Hexagonal Ti2V2AlN3 from first principles

This crystal was modelled from Ti2Cr2AlN3 (P63mc; itself made from Ti4AlN3 by substitution) by replacing Cr by V.

How was it computed?
VASP relaxed the cell in PBE, with PBE PAW potentials (N, Al, Ti_sv, V_sv), a 520 eV cutoff, Gaussian smearing of 0.1 eV. A copy was also relaxed with the machine-learned potential PET-OMat-S.

Computing times, on virtual CPUs of a shared server
Method | k-points | One run
PBE (VASP) | 13×13×2 | 3.2 min on 4 CPUs
r2SCAN+rVV10 (VASP) | 13×13×2 | 33 min on 8 CPUs
PET-OMat-S | n/a | under 1 s on 1 CPU
One run is the wall time to compute the 16-atom cell from scratch, at fixed geometry with those k-points, plus any analysis of its bands, orbitals and charges, which differs between methods.

The density of states is a broadened average over interpolated bands, and can be 20% or more from the value at the Fermi level itself.

Where are the atoms?
{"space_group": "P63mc (No. 186)", "abc_angstrom": [2.96, 2.96, 22.948], "angles": [90, 90, 120], "sites": [["N", "2b", 0.6667, 0.3333, 0.1072], ["N", "2a", 0, 0, 0.4993], ["N", "2b", 0.6667, 0.3333, 0.3948], ["Al", "2b", 0.3333, 0.6667, 0.2473], ["Ti", "2b", 0.3333, 0.6667, 0.0548], ["Ti", "2a", 0, 0, 0.3477], ["V", "2b", 0.3333, 0.6667, 0.4456], ["V", "2a", 0, 0, 0.1532]]}

What does the calculation predict?
Method | Formation energy (eV/atom) | Volume per atom (Å³) | Bulk modulus (GPa) | Density of states within 0.4 eV of E_F (states/eV per atom)
PBE | −1.189 | 10.88 | n/a | 0.57
PET-OMat-S | −1.224 | 10.84 | 202 | n/a

It has no band gap in PBE, and the states at the Fermi level are mainly V d and Ti d.

What is known of its stability?
At 0 K, PET-OMat-S finds it unstable, with imaginary vibration in a supercell of 64 atoms (down to 118i cm⁻¹).